Relaxed structures: Pd6Si

Hydrostatic pressure was applied to Pd6Si. The atoms and the lattice relaxed at each pressure.

Pd6Si (P4/mmm), relaxed in r2SCAN (our DFT code):
{"group": "P4/mmm", "cell": {"a": 3.914, "c": 6.89}, "sites": [["Pd", "1a", 0, 0, 0], ["Pd", "1c", 0.5, 0.5, 0], ["Pd", "4i", 0, 0.5, 0.2948], ["Si", "1b", 0, 0, 0.5]]}

Pd6Si (P4/mmm), relaxed in LDA (our DFT code):
{"group": "P4/mmm", "cell": {"a": 3.848, "c": 6.789}, "sites": [["Pd", "1a", 0, 0, 0], ["Pd", "1c", 0.5, 0.5, 0], ["Pd", "4i", 0, 0.5, 0.2928], ["Si", "1b", 0, 0, 0.5]]}

Pd6Si (P4/mmm), relaxed in OFR2 (VASP):
{"group": "P4/mmm", "cell": {"a": 3.894, "c": 6.852}, "sites": [["Pd", "1a", 0, 0, 0], ["Pd", "1c", 0.5, 0.5, 0], ["Pd", "4i", 0, 0.5, 0.2932], ["Si", "1b", 0, 0, 0.5]]}

Pd6Si (P4/mmm), relaxed in r2SCAN+SOC (our DFT code):
{"group": "P4/mmm", "cell": {"a": 3.914, "c": 6.887}, "sites": [["Pd", "1a", 0, 0, 0], ["Pd", "1c", 0.5, 0.5, 0], ["Pd", "4i", 0, 0.5, 0.2947], ["Si", "1b", 0, 0, 0.5]]}

Pd6Si (P4/mmm), relaxed in HSE06 (our DFT code):
{"group": "P4/mmm", "cell": {"a": 3.912, "c": 6.884}, "sites": [["Pd", "1a", 0, 0, 0], ["Pd", "1c", 0.5, 0.5, 0], ["Pd", "4i", 0, 0.5, 0.2964], ["Si", "1b", 0, 0, 0.5]]}

Pd6Si (P4/mmm), at 2 GPa, relaxed in r2SCAN (our DFT code):
{"group": "P4/mmm", "cell": {"a": 3.9, "c": 6.862}, "sites": [["Pd", "1a", 0, 0, 0], ["Pd", "1c", 0.5, 0.5, 0], ["Pd", "4i", 0, 0.5, 0.2946], ["Si", "1b", 0, 0, 0.5]]}

Pd6Si (P4/mmm), at 2 GPa, relaxed in PBEsol (VASP):
{"group": "P4/mmm", "cell": {"a": 3.878, "c": 6.804}, "sites": [["Pd", "1a", 0, 0, 0], ["Pd", "1c", 0.5, 0.5, 0], ["Pd", "4i", 0, 0.5, 0.2928], ["Si", "1b", 0, 0, 0.5]]}

Pd6Si (P4/mmm), at 2 GPa, relaxed in LDA (our DFT code):
{"group": "P4/mmm", "cell": {"a": 3.837, "c": 6.768}, "sites": [["Pd", "1a", 0, 0, 0], ["Pd", "1c", 0.5, 0.5, 0], ["Pd", "4i", 0, 0.5, 0.2927], ["Si", "1b", 0, 0, 0.5]]}

Pd6Si (P4/mmm), at 2 GPa, relaxed in OFR2 (VASP):
{"group": "P4/mmm", "cell": {"a": 3.881, "c": 6.827}, "sites": [["Pd", "1a", 0, 0, 0], ["Pd", "1c", 0.5, 0.5, 0], ["Pd", "4i", 0, 0.5, 0.293], ["Si", "1b", 0, 0, 0.5]]}

Pd6Si (P4/mmm), at 2 GPa, relaxed in r2SCAN+SOC (our DFT code):
{"group": "P4/mmm", "cell": {"a": 3.901, "c": 6.86}, "sites": [["Pd", "1a", 0, 0, 0], ["Pd", "1c", 0.5, 0.5, 0], ["Pd", "4i", 0, 0.5, 0.2945], ["Si", "1b", 0, 0, 0.5]]}

Pd6Si (P4/mmm), at 2 GPa, relaxed in HSE06 (our DFT code):
{"group": "P4/mmm", "cell": {"a": 3.897, "c": 6.855}, "sites": [["Pd", "1a", 0, 0, 0], ["Pd", "1c", 0.5, 0.5, 0], ["Pd", "4i", 0, 0.5, 0.2961], ["Si", "1b", 0, 0, 0.5]]}

Pd6Si (P4/mmm), at 4 GPa, relaxed in r2SCAN (our DFT code):
{"group": "P4/mmm", "cell": {"a": 3.887, "c": 6.838}, "sites": [["Pd", "1a", 0, 0, 0], ["Pd", "1c", 0.5, 0.5, 0], ["Pd", "4i", 0, 0.5, 0.2944], ["Si", "1b", 0, 0, 0.5]]}

Pd6Si (P4/mmm), at 4 GPa, relaxed in PBEsol (VASP):
{"group": "P4/mmm", "cell": {"a": 3.866, "c": 6.782}, "sites": [["Pd", "1a", 0, 0, 0], ["Pd", "1c", 0.5, 0.5, 0], ["Pd", "4i", 0, 0.5, 0.2927], ["Si", "1b", 0, 0, 0.5]]}

Pd6Si (P4/mmm), at 4 GPa, relaxed in LDA (our DFT code):
{"group": "P4/mmm", "cell": {"a": 3.826, "c": 6.747}, "sites": [["Pd", "1a", 0, 0, 0], ["Pd", "1c", 0.5, 0.5, 0], ["Pd", "4i", 0, 0.5, 0.2926], ["Si", "1b", 0, 0, 0.5]]}

Pd6Si (P4/mmm), at 4 GPa, relaxed in OFR2 (VASP):
{"group": "P4/mmm", "cell": {"a": 3.869, "c": 6.805}, "sites": [["Pd", "1a", 0, 0, 0], ["Pd", "1c", 0.5, 0.5, 0], ["Pd", "4i", 0, 0.5, 0.2929], ["Si", "1b", 0, 0, 0.5]]}

Pd6Si (P4/mmm), at 4 GPa, relaxed in r2SCAN+SOC (our DFT code):
{"group": "P4/mmm", "cell": {"a": 3.888, "c": 6.835}, "sites": [["Pd", "1a", 0, 0, 0], ["Pd", "1c", 0.5, 0.5, 0], ["Pd", "4i", 0, 0.5, 0.2943], ["Si", "1b", 0, 0, 0.5]]}

Pd6Si (P4/mmm), at 4 GPa, relaxed in HSE06 (our DFT code):
{"group": "P4/mmm", "cell": {"a": 3.885, "c": 6.827}, "sites": [["Pd", "1a", 0, 0, 0], ["Pd", "1c", 0.5, 0.5, 0], ["Pd", "4i", 0, 0.5, 0.2959], ["Si", "1b", 0, 0, 0.5]]}

Pd6Si (P4/mmm), at 6 GPa, relaxed in r2SCAN (our DFT code):
{"group": "P4/mmm", "cell": {"a": 3.875, "c": 6.814}, "sites": [["Pd", "1a", 0, 0, 0], ["Pd", "1c", 0.5, 0.5, 0], ["Pd", "4i", 0, 0.5, 0.2942], ["Si", "1b", 0, 0, 0.5]]}

Pd6Si (P4/mmm), at 6 GPa, relaxed in PBEsol (VASP):
{"group": "P4/mmm", "cell": {"a": 3.854, "c": 6.761}, "sites": [["Pd", "1a", 0, 0, 0], ["Pd", "1c", 0.5, 0.5, 0], ["Pd", "4i", 0, 0.5, 0.2926], ["Si", "1b", 0, 0, 0.5]]}

Pd6Si (P4/mmm), at 6 GPa, relaxed in LDA (our DFT code):
{"group": "P4/mmm", "cell": {"a": 3.815, "c": 6.727}, "sites": [["Pd", "1a", 0, 0, 0], ["Pd", "1c", 0.5, 0.5, 0], ["Pd", "4i", 0, 0.5, 0.2926], ["Si", "1b", 0, 0, 0.5]]}

Pd6Si (P4/mmm), at 6 GPa, relaxed in OFR2 (VASP):
{"group": "P4/mmm", "cell": {"a": 3.857, "c": 6.783}, "sites": [["Pd", "1a", 0, 0, 0], ["Pd", "1c", 0.5, 0.5, 0], ["Pd", "4i", 0, 0.5, 0.2928], ["Si", "1b", 0, 0, 0.5]]}

Pd6Si (P4/mmm), at 6 GPa, relaxed in r2SCAN+SOC (our DFT code):
{"group": "P4/mmm", "cell": {"a": 3.875, "c": 6.812}, "sites": [["Pd", "1a", 0, 0, 0], ["Pd", "1c", 0.5, 0.5, 0], ["Pd", "4i", 0, 0.5, 0.2942], ["Si", "1b", 0, 0, 0.5]]}

Pd6Si (P4/mmm), at 6 GPa, relaxed in HSE06 (our DFT code):
{"group": "P4/mmm", "cell": {"a": 3.872, "c": 6.802}, "sites": [["Pd", "1a", 0, 0, 0], ["Pd", "1c", 0.5, 0.5, 0], ["Pd", "4i", 0, 0.5, 0.2957], ["Si", "1b", 0, 0, 0.5]]}
